Relaxed structures: HfZrVS6

In HfZrVS6, every S atom was replaced by Se or Te. Each began in the structure of HfZrVS6, and the atoms and the lattice relaxed within its symmetry.

HfZrVS6 (R3), spin-polarized, relaxed in rVV10 (our DFT code):
{"group": "R3", "cell": {"a": 6.189, "c": 17.277}, "sites": [["Hf", "3a", 0, 0, 0.3336], ["S", "9b", 0.0171, 0.6686, 0.4171], ["S", "9b", 0.0181, 0.348, 0.2496], ["V", "3a", 0, 0, 0.6668], ["Zr", "3a", 0, 0, 0.9995]]}

HfZrVS6 (R3), spin-polarized, relaxed in r2SCAN+D3(BJ) (VASP):
{"group": "R3", "cell": {"a": 6.116, "c": 17.233}, "sites": [["Hf", "3a", 0, 0, 0.6662], ["S", "9b", 0.0026, 0.6841, 0.2505], ["S", "9b", 0.0045, 0.3193, 0.4162], ["V", "3a", 0, 0, 0.3332], ["Zr", "3a", 0, 0, 0.0005]]}

HfZrVSe6 (R3), spin-polarized, relaxed in rVV10 (our DFT code):
{"group": "R3", "cell": {"a": 6.405, "c": 18.365}, "sites": [["Hf", "3a", 0, 0, 0.6664], ["Se", "9b", 0.0018, 0.6815, 0.2471], ["Se", "9b", 0.0033, 0.321, 0.4196], ["V", "3a", 0, 0, 0.3333], ["Zr", "3a", 0, 0, 0.0003]]}

HfZrVTe6 (R3), spin-polarized, relaxed in rVV10 (our DFT code):
{"group": "R3", "cell": {"a": 6.797, "c": 20.086}, "sites": [["Hf", "3a", 0, 0, 0.6663], ["Te", "9b", 0.0014, 0.6791, 0.2454], ["Te", "9b", 0.0032, 0.3233, 0.4213], ["V", "3a", 0, 0, 0.3334], ["Zr", "3a", 0, 0, 0.0003]]}

HfZrVSe6 (R3), held on the lattice of HfZrVS6, spin-polarized, relaxed in rVV10 (our DFT code):
{"group": "R3", "cell": {"a": 6.189, "c": 17.278}, "sites": [["Hf", "3a", 0, 0, 0.334], ["Se", "9b", 0.0148, 0.6672, 0.4259], ["Se", "9b", 0.0166, 0.3457, 0.2408], ["V", "3a", 0, 0, 0.6666], ["Zr", "3a", 0, 0, 0.9994]]}
